Computed properties of In2S2Se (C2)

The starting structure is that of In2S3 (R-3c), with 1/3 of the S replaced by Se in one ordered arrangement.

PBE: plane-wave DFT (GPAW), gave the structure
PET-OMat-S: machine-learned potential, relaxed for itself
r2SCAN+D3(BJ): meta-GGA DFT (VASP), at the PBE geometry

Computing times, on virtual CPUs of a shared server
Method | k-points | One run
PBE (GPAW) | 5×5×4 | 3.4 min on 2 CPUs
r2SCAN+D3(BJ) (VASP) | 5×5×4 | not given
PET-OMat-S | n/a | under 1 s on 1 CPU
One run is the wall time to compute the 10-atom cell from scratch, at fixed geometry with those k-points, plus any analysis of its bands, orbitals and charges, which differs between methods.

The formation energy's elemental references include the S8 molecule.

Property | Method and value
Band gap (eV) | PBE gives 0.00, r2SCAN+D3(BJ) gives 0.31
Formation energy (eV/atom) | PBE gives −0.509, PET-OMat-S gives −0.496
Volume per atom (Å³) | PBE gives 24.05, PET-OMat-S gives 24.18
Bulk modulus (GPa) | PET-OMat-S gives 64
Shear modulus (GPa) | PET-OMat-S gives 19

It has no band gap in PBE.

At 0 K, PBE finds no imaginary vibration at the zone centre.

The crystal is monoclinic (C2). Its primitive cell in JSON:
{"lattice_angstrom": [[5.8479, -3.3922, 0.0392], [5.8479, 3.3922, 0.0392], [-3.8583, 0.0, 6.0368]], "species": ["S", "S", "S", "S", "Se", "Se", "In", "In", "In", "In"], "fractional": [[0.5506, 0.7479, 0.0015], [0.9534, 0.0466, 0.0], [0.2521, 0.4494, 0.9985], [0.0436, 0.9564, 0.5], [0.4539, 0.2469, 0.5032], [0.7531, 0.5461, 0.4968], [0.1497, 0.6607, 0.6922], [0.3393, 0.8503, 0.3078], [0.8626, 0.3583, 0.8239], [0.6417, 0.1374, 0.1761]]}